Tetragonal HfZrRh2As2 from first principles

HfZrRh2As2 was built from ZrIrAs (F-43m) by replacing 50% of the Zr by Hf in an ordered pattern, then replacing Ir by Rh.

We optimised the atoms and lattice with plane-wave HSE06 in our DFT code, keeping the symmetry. For comparison we relaxed it with r2SCAN (our DFT code), the machine-learned potential PET-OMat-S and r2SCAN+rVV10 (our DFT code).

Computing times, on virtual CPUs of a shared AMD EPYC server
Method | k-points | One run
HSE06 (our DFT code) | 6×6×4 | 74 s on 2 CPUs
r2SCAN (our DFT code) | 6×6×4 | 37 s on 1 CPU
r2SCAN+rVV10 (our DFT code) | 6×6×4 | 22 s on 1 CPU
revPBE0 (our DFT code) | 4×4×3 | 74 s on 1 CPU
PET-OMat-S | n/a | under 1 s on 1 CPU
PBEsol+DMFT (w2dynamics) | 10×10×8 | not given
One run is the wall time to compute the 6-atom cell from scratch, at fixed geometry with those k-points, plus any analysis of its bands, orbitals and charges, which differs between methods. Semilocal runs correct the energies, forces and stresses of revPBE0 (our DFT code) for a coarse k-mesh, and a single run's time leaves them out. DMFT's k-points and times are for primitive cells, which can have fewer atoms, and one run covers its bands and all the iterations of its loop.

Tetragonal, P-4m2 (No. 115), with a = 4.270 Å, c = 6.038 Å
As 1d (0, 0, 1/2), 1b (1/2, 1/2, 0)
Hf 1a (0, 0, 0)
Zr 1c (1/2, 1/2, 1/2)
Rh 2g (0, 1/2, 0.249)

Band gap (eV): HSE06 gives 1.54, r2SCAN gives 1.16, r2SCAN+rVV10 gives 1.22
Formation energy (eV/atom): HSE06 gives −1.267, r2SCAN gives −1.121, PET-OMat-S gives −0.978, r2SCAN+rVV10 gives −1.112
Volume per atom (Å³): HSE06 gives 18.34, r2SCAN gives 18.53, PET-OMat-S gives 18.84, r2SCAN+rVV10 gives 18.37
Bulk modulus (GPa): PET-OMat-S gives 140
Harmonic-mean electron mass (m_e): r2SCAN gives 0.518, r2SCAN+rVV10 gives 0.650
Harmonic-mean hole mass (m_e): r2SCAN gives 0.30, r2SCAN+rVV10 gives 0.30

In HSE06 the gap is direct. revPBE0 typically makes a semiconductor's gap 0.6 eV too wide. The hybrid revPBE0 in our DFT code disagrees on the band gap, giving 2.14 eV. BEEF-vdW in the program VASP disagrees on the harmonic-mean electron mass, giving 0.281 m_e. Dynamical mean-field theory (PBEsol+DMFT in w2dynamics; U = 4.5 eV and J = 0.67 eV on Rh d; a static U of 2 eV on As p) describes the paramagnet at 600 K. Such results depend on U and J, and a gap is typically 0.6 eV off. The paramagnet is an insulator, whose gap is set by a wide band with few states. It has a gap of about 0.9 eV and no large unscreened d moment.

At 0 K, HSE06 finds no imaginary vibration at the zone centre.